Crystal record: ZrSe5 (Cmcm)

The starting structure is a calculated one, made by putting other elements into a structure from the Materials Project or the Crystallography Open Database and relaxing it with the learned potential PET-OMat.

We optimised the atoms and lattice with plane-wave r2SCAN+D3(BJ) in VASP, keeping the symmetry. For comparison we relaxed it with rev-vdW-DF2 (Quantum ESPRESSO) and the machine-learned potential PET-OMAD-S+D3(BJ).

Computing times, on virtual CPUs of a shared AMD EPYC server
Method | k-points | One run
r2SCAN+D3(BJ) (VASP) | 7×7×2 | not given
r2SCAN+D3(BJ) (GPAW) | 7×7×2 | 14 min on 8 CPUs
rev-vdW-DF2 (Quantum ESPRESSO) | 7×7×2 | not given
PET-OMAD-S+D3(BJ) | n/a | under 1 s on 1 CPU
One run is the wall time to compute the 12-atom cell from scratch, at fixed geometry with those k-points, plus any analysis of its bands, orbitals and charges, which differs between methods.

Method | Formation energy (eV/atom) | Volume per atom (Å³) | Bulk modulus (GPa) | Shear modulus (GPa)
r2SCAN+D3(BJ) | −0.794 | 26.21 | n/a | n/a
rev-vdW-DF2 | −0.710 | 26.32 | n/a | n/a
PET-OMAD-S+D3(BJ) | −0.687 | 23.52 | 38 | 18

It has no band gap in r2SCAN+D3(BJ). VdW-DF2 in the program VASP disagrees on the volume per atom, giving 29.77 Å³.

At 0 K, vdW-DF2 in the program VASP finds no imaginary vibration at the zone centre, though PET-OMAD-S+D3(BJ) finds a vibration that is very soft or unstable.

The crystal is orthorhombic (Cmcm). Its primitive cell in fractional coordinates:
a, b, c = 3.704, 7.128, 12.335 Å; α, β, γ = 90°, 90°, 74.94°
Se 0.178 0.644 0.75
Se 0.822 0.356 0.25
Se 0.7176 0.5648 0.9403
Se 0.2824 0.4352 0.0597
Se 0.2824 0.4352 0.4403
Se 0.7176 0.5648 0.5597
Se 0.5584 0.8832 0.3459
Se 0.4416 0.1168 0.6541
Se 0.4416 0.1168 0.8459
Se 0.5584 0.8832 0.1541
Zr 0.8241 0.3518 0.75
Zr 0.1759 0.6482 0.25